Relaxed structures: ThCo

The outermost plane of Co on both faces of a (001) film of ThCo was replaced by Ru, Ir or Pt. The film has 8 atoms in its cell. They relaxed, at the in-plane lattice that an earlier step gave it.

A (001) film of ThCo, about 8 Å thick, relaxed in PBEsol:
8
Lattice="5.7856 0.0001 0 -1.1738 3.4935 0 0 0 18.8524" pbc="T T F"
Th 3.24 3.033 6.526
Co 0.335 2.057 6.766
Co 4.214 1.416 8.313
Th 1.408 0.473 8.452
Th 3.204 3.021 10.4
Co 0.398 2.078 10.54
Co 4.277 1.437 12.087
Th 1.372 0.461 12.326

A (001) film of ThCo, about 8 Å thick, with Ru for the outermost Co, relaxed in PBEsol:
8
Lattice="5.7856 0.0001 0 -1.1738 3.4935 0 0 0 18.8053" pbc="T T F"
Th 3.153 3.003 6.477
Ru 0.605 2.147 6.572
Co 4.272 1.435 8.296
Th 1.415 0.476 8.449
Th 3.197 3.018 10.356
Co 0.34 2.058 10.509
Ru 4.007 1.346 12.234
Th 1.459 0.49 12.328

A (001) film of ThCo, about 8 Å thick, with Ir for the outermost Co, relaxed in PBEsol:
8
Lattice="5.7856 0.0001 0 -1.1738 3.4935 0 0 0 18.8053" pbc="T T F"
Th 3.295 3.051 6.398
Ir 0.275 2.036 6.456
Co 4.182 1.405 8.321
Th 1.424 0.479 8.44
Th 3.187 3.015 10.365
Co 0.429 2.088 10.484
Ir 4.337 1.457 12.35
Th 1.316 0.442 12.408

A (001) film of ThCo, about 8 Å thick, with Pt for the outermost Co, relaxed in PBEsol:
8
Lattice="5.7856 0.0001 0 -1.1738 3.4935 0 0 0 18.8053" pbc="T T F"
Pt 0.274 2.036 6.409
Th 3.203 3.02 6.367
Co 4.122 1.385 8.269
Th 1.4 0.47 8.495
Th 3.212 3.023 10.311
Co 0.49 2.108 10.536
Th 1.409 0.473 12.439
Pt 4.337 1.457 12.396
